Relaxed structures: Ru5Si

In Ru5Si, a fraction x of the Si atoms was replaced by Ge. Every composition used one cell of 12 atoms with 2 of these sites, and the atoms and the lattice relaxed.

Ru5Si (P2/m), relaxed in r2SCAN:
{"group": "P2/m", "cell": {"a": 3.745, "b": 3.742, "c": 6.041, "beta": 108.02}, "sites": [["Ru", "1a", 0, 0, 0], ["Ru", "2m", 0.3328, 0, 0.6663], ["Ru", "2n", 0.1745, 0.5, 0.3482], ["Si", "1e", 0.5, 0.5, 0]]}

Ru5Si (P2/m), relaxed in PBEsol:
{"group": "P2/m", "cell": {"a": 3.732, "b": 3.731, "c": 6.012, "beta": 108.05}, "sites": [["Ru", "1a", 0, 0, 0], ["Ru", "2m", 0.3325, 0, 0.6656], ["Ru", "2n", 0.1741, 0.5, 0.3475], ["Si", "1e", 0.5, 0.5, 0]]}

Ru5Si (P2/m), relaxed in HSE06:
{"group": "P2/m", "cell": {"a": 3.719, "b": 3.714, "c": 6.032, "beta": 107.93}, "sites": [["Ru", "1a", 0, 0, 0], ["Ru", "2m", 0.3315, 0, 0.6632], ["Ru", "2n", 0.1762, 0.5, 0.3518], ["Si", "1e", 0.5, 0.5, 0]]}

Ru5Si (P2/m), relaxed in HSEsol:
{"group": "P2/m", "cell": {"a": 3.695, "b": 3.692, "c": 5.996, "beta": 107.89}, "sites": [["Ru", "1a", 0, 0, 0], ["Ru", "2m", 0.3313, 0, 0.6631], ["Ru", "2n", 0.1763, 0.5, 0.3515], ["Si", "1e", 0.5, 0.5, 0]]}

Ru10SiGe (C2/m), relaxed in PBEsol:
{"group": "C2/m", "cell": {"a": 7.492, "b": 7.501, "c": 6.029, "beta": 107.94}, "sites": [["Ge", "2a", 0, 0, 0], ["Ru", "4e", 0.25, 0.25, 0], ["Ru", "4i", 0.1606, 0.5, 0.6513], ["Ru", "4i", 0.1631, 0, 0.6498], ["Ru", "8j", 0.0848, 0.2521, 0.3374], ["Si", "2b", 0, 0.5, 0]]}

Ru10SiGe (C2/m), relaxed in HSE06:
{"group": "C2/m", "cell": {"a": 7.47, "b": 7.478, "c": 6.04, "beta": 107.75}, "sites": [["Ge", "2a", 0, 0, 0], ["Ru", "4e", 0.25, 0.25, 0], ["Ru", "4i", 0.1596, 0.5, 0.6472], ["Ru", "4i", 0.1615, 0, 0.6458], ["Ru", "8j", 0.0859, 0.2518, 0.3406], ["Si", "2b", 0, 0.5, 0]]}

Ru10SiGe (C2/m), relaxed in HSEsol:
{"group": "C2/m", "cell": {"a": 7.421, "b": 7.429, "c": 6.006, "beta": 107.83}, "sites": [["Ge", "2a", 0, 0, 0], ["Ru", "4e", 0.25, 0.25, 0], ["Ru", "4i", 0.1602, 0.5, 0.6475], ["Ru", "4i", 0.1619, 0, 0.6463], ["Ru", "8j", 0.0855, 0.2517, 0.3402], ["Si", "2b", 0, 0.5, 0]]}

Ru5Ge (P2/m), relaxed in PBEsol:
{"group": "P2/m", "cell": {"a": 3.759, "b": 3.767, "c": 6.054, "beta": 107.92}, "sites": [["Ge", "1e", 0.5, 0.5, 0], ["Ru", "1a", 0, 0, 0], ["Ru", "2m", 0.3286, 0, 0.6594], ["Ru", "2n", 0.1772, 0.5, 0.3515]]}

Ru5Ge (P2/m), relaxed in HSEsol:
{"group": "P2/m", "cell": {"a": 3.724, "b": 3.735, "c": 6.026, "beta": 107.92}, "sites": [["Ge", "1e", 0.5, 0.5, 0], ["Ru", "1a", 0, 0, 0], ["Ru", "2m", 0.3275, 0, 0.6562], ["Ru", "2n", 0.1778, 0.5, 0.3544]]}
